Relaxed structures: Cu2ZnSnSe2Te2

In Cu2ZnSnSe2Te2, one Cu atom in 8 was replaced by Mg, Co or Cd. All runs used one cell of 32 atoms, in which the atoms and the lattice relaxed.

Mg substituting for Cu in Cu2ZnSnSe2Te2 (Fmm2), 1 in 8, relaxed in r2SCAN:
32
Lattice="-0.0046 -8.4505 0 -8.443 4.2206 5.9315 -8.4476 -4.2298 -5.9315" pbc="T T T"
Te -8.453 -10.446 -4.476
Te -8.449 -6.461 -4.493
Zn -8.509 -8.443 -2.762
Sn -4.166 -8.443 -2.805
Sn -8.508 -4.239 -2.805
Zn -4.166 -4.24 -2.762
Sn -12.678 -8.513 -2.705
Zn -12.673 -4.182 -2.652
Se -6.422 -8.341 -1.344
Se -6.252 -4.342 -1.344
Se -14.873 -8.459 -1.209
Se -2.036 -8.455 -1.218
Se -10.469 -8.447 -1.235
Se -14.693 -4.233 -1.209
Se -10.639 -4.227 -1.218
Se -2.206 -4.236 -1.235
Cu -14.783 -6.346 0.013
Cu -10.561 -6.341 0.007
Cu -2.114 -6.342 0.007
Cu -14.78 -2.121 0.003
Cu -10.573 -2.111 -0.03
Mg -6.335 -2.116 -0.036
Cu -2.097 -2.122 -0.03
Cu -6.337 -6.341 0.075
Te -12.668 -2.001 1.438
Te -12.67 -6.466 1.456
Te -4.213 -6.471 1.477
Te -8.462 -6.212 1.477
Te -8.566 -2.232 1.59
Te -4.104 -2.001 1.59
Sn -8.439 0.051 3.227
Zn -8.445 -4.28 3.28

Mg substituting for Cu in Cu2ZnSnSe2Te2 (Fmm2), 1 in 8, relaxed in PBEsol:
32
Lattice="-0.0053 -8.3836 0 -8.3957 4.1865 5.8763 -8.401 -4.1971 -5.8763" pbc="T T T"
Te -8.407 -10.353 -4.453
Te -8.406 -6.422 -4.476
Sn -4.142 -8.375 -2.782
Sn -8.463 -4.209 -2.782
Sn -12.608 -8.45 -2.677
Zn -8.462 -8.375 -2.735
Zn -4.144 -4.209 -2.735
Zn -12.602 -4.147 -2.618
Se -6.398 -8.253 -1.329
Se -6.208 -4.33 -1.329
Se -14.801 -8.393 -1.175
Se -10.399 -8.379 -1.204
Se -2.018 -8.389 -1.185
Se -14.602 -4.201 -1.175
Se -10.587 -4.195 -1.185
Se -2.207 -4.205 -1.204
Cu -14.701 -6.297 0.01
Cu -10.503 -6.292 0.004
Cu -2.102 -6.291 0.004
Cu -14.698 -2.105 0.001
Cu -10.509 -2.093 -0.036
Mg -6.3 -2.1 -0.038
Cu -2.091 -2.107 -0.036
Cu -6.303 -6.292 0.077
Te -12.6 -6.428 1.423
Te -4.188 -6.432 1.446
Te -8.417 -6.151 1.446
Te -12.595 -1.975 1.4
Te -8.533 -2.227 1.572
Te -4.067 -1.973 1.572
Sn -8.393 0.053 3.199
Zn -8.399 -4.25 3.258

Co substituting for Cu in Cu2ZnSnSe2Te2 (Fmm2), 1 in 8, spin-polarized, relaxed in r2SCAN:
32
Lattice="-0.0003 -8.4328 0 -8.3297 4.2161 5.8906 -8.33 -4.2167 -5.8906" pbc="T T T"
Te -8.325 -10.433 -4.409
Te -8.342 -6.435 -4.414
Sn -12.494 -8.421 -2.751
Zn -8.356 -8.435 -2.687
Sn -4.144 -8.429 -2.744
Zn -12.515 -4.226 -2.696
Sn -8.351 -4.221 -2.744
Zn -4.139 -4.214 -2.687
Se -14.631 -8.436 -1.216
Se -10.358 -8.439 -1.21
Se -6.313 -8.388 -1.216
Se -2.002 -8.421 -1.224
Se -6.182 -4.261 -1.216
Se -14.523 -4.214 -1.216
Se -10.493 -4.228 -1.224
Se -2.137 -4.211 -1.21
Co -6.247 -2.108 -0.139
Cu -14.577 -6.325 -0.005
Cu -10.421 -6.33 0
Cu -2.075 -6.32 0
Cu -14.577 -2.109 0.009
Cu -10.391 -2.124 0.008
Cu -2.104 -2.093 0.008
Cu -6.248 -6.325 0.065
Te -8.27 -2.224 1.434
Te -4.225 -1.993 1.434
Te -12.5 -6.433 1.482
Te -4.148 -6.434 1.485
Te -8.347 -6.216 1.485
Te -12.483 -1.999 1.477
Sn -8.331 -0.012 3.14
Zn -8.309 -4.208 3.195

Co substituting for Cu in Cu2ZnSnSe2Te2 (Fmm2), 1 in 8, spin-polarized, relaxed in PBEsol:
32
Lattice="-0.0016 -8.3515 0 -8.2759 4.1741 5.8338 -8.2776 -4.1774 -5.8338" pbc="T T T"
Te -8.272 -10.32 -4.382
Te -8.295 -6.396 -4.382
Sn -4.127 -8.351 -2.703
Sn -12.416 -8.328 -2.73
Zn -12.447 -4.182 -2.675
Sn -8.29 -4.179 -2.703
Zn -8.305 -8.368 -2.644
Zn -4.113 -4.162 -2.644
Se -14.556 -8.358 -1.186
Se -10.282 -8.36 -1.173
Se -6.3 -8.346 -1.152
Se -1.962 -8.335 -1.201
Se -14.415 -4.175 -1.186
Se -10.455 -4.195 -1.201
Se -6.118 -4.184 -1.152
Se -2.136 -4.169 -1.173
Co -6.208 -2.089 -0.136
Cu -14.486 -6.266 -0.008
Cu -10.357 -6.27 0
Cu -6.209 -6.265 0.045
Cu -2.06 -6.26 0
Cu -14.485 -2.091 0.013
Cu -10.324 -2.112 0
Cu -2.092 -2.067 0
Te -4.125 -6.382 1.445
Te -8.293 -6.148 1.445
Te -8.185 -2.232 1.361
Te -4.23 -1.946 1.361
Te -12.423 -6.387 1.452
Te -12.399 -1.959 1.451
Sn -8.277 -0.027 3.104
Zn -8.247 -4.173 3.158

Cd substituting for Cu in Cu2ZnSnSe2Te2 (Fmm2), 1 in 8, relaxed in r2SCAN:
32
Lattice="-0.0014 -8.4612 0 -8.46 4.2292 5.9364 -8.4614 -4.232 -5.9364" pbc="T T T"
Te -8.465 -10.458 -4.483
Te -8.458 -6.463 -4.507
Sn -4.179 -8.451 -2.812
Zn -8.525 -8.448 -2.775
Sn -8.514 -4.243 -2.812
Zn -4.168 -4.246 -2.775
Sn -12.695 -8.522 -2.699
Zn -12.689 -4.174 -2.646
Se -6.437 -8.316 -1.37
Se -6.256 -4.378 -1.37
Se -14.899 -8.461 -1.211
Se -10.478 -8.451 -1.236
Se -2.049 -8.466 -1.221
Se -14.715 -4.235 -1.211
Se -10.644 -4.228 -1.221
Se -2.215 -4.243 -1.236
Cu -2.119 -6.35 0.011
Cu -14.807 -6.348 0.015
Cu -10.574 -6.343 0.011
Cu -14.807 -2.118 -0.007
Cu -10.609 -2.107 -0.047
Cd -6.346 -2.116 0.035
Cu -2.083 -2.125 -0.047
Cu -6.347 -6.347 0.07
Te -12.696 -2.002 1.43
Te -12.69 -6.468 1.454
Te -4.222 -6.476 1.478
Te -8.471 -6.218 1.478
Te -8.64 -2.233 1.617
Te -4.052 -1.999 1.617
Sn -8.458 0.058 3.238
Zn -8.464 -4.291 3.29

Cd substituting for Cu in Cu2ZnSnSe2Te2 (Fmm2), 1 in 8, relaxed in PBEsol:
32
Lattice="-0.0012 -8.3897 0 -8.4131 4.1936 5.8776 -8.4143 -4.1961 -5.8776" pbc="T T T"
Te -8.417 -10.357 -4.459
Te -8.41 -6.418 -4.479
Sn -4.156 -8.382 -2.783
Sn -8.466 -4.205 -2.783
Sn -12.626 -8.453 -2.673
Zn -8.477 -8.377 -2.743
Zn -4.145 -4.209 -2.743
Zn -12.619 -4.137 -2.617
Se -6.413 -8.241 -1.343
Se -6.209 -4.345 -1.343
Se -14.826 -8.39 -1.179
Se -10.411 -8.378 -1.206
Se -2.026 -8.393 -1.189
Se -14.623 -4.199 -1.179
Se -10.596 -4.193 -1.189
Se -2.212 -4.208 -1.206
Cu -10.551 -2.088 -0.052
Cu -2.07 -2.108 -0.052
Cu -14.725 -6.294 0.01
Cu -10.517 -6.29 0.005
Cu -2.106 -6.296 0.005
Cu -14.724 -2.1 -0.009
Cd -6.311 -2.098 0.046
Cu -6.311 -6.293 0.067
Te -12.619 -6.425 1.419
Te -4.197 -6.433 1.443
Te -8.426 -6.153 1.443
Te -12.625 -1.975 1.398
Te -8.602 -2.225 1.589
Te -4.019 -1.971 1.589
Sn -8.41 0.06 3.205
Zn -8.416 -4.256 3.261
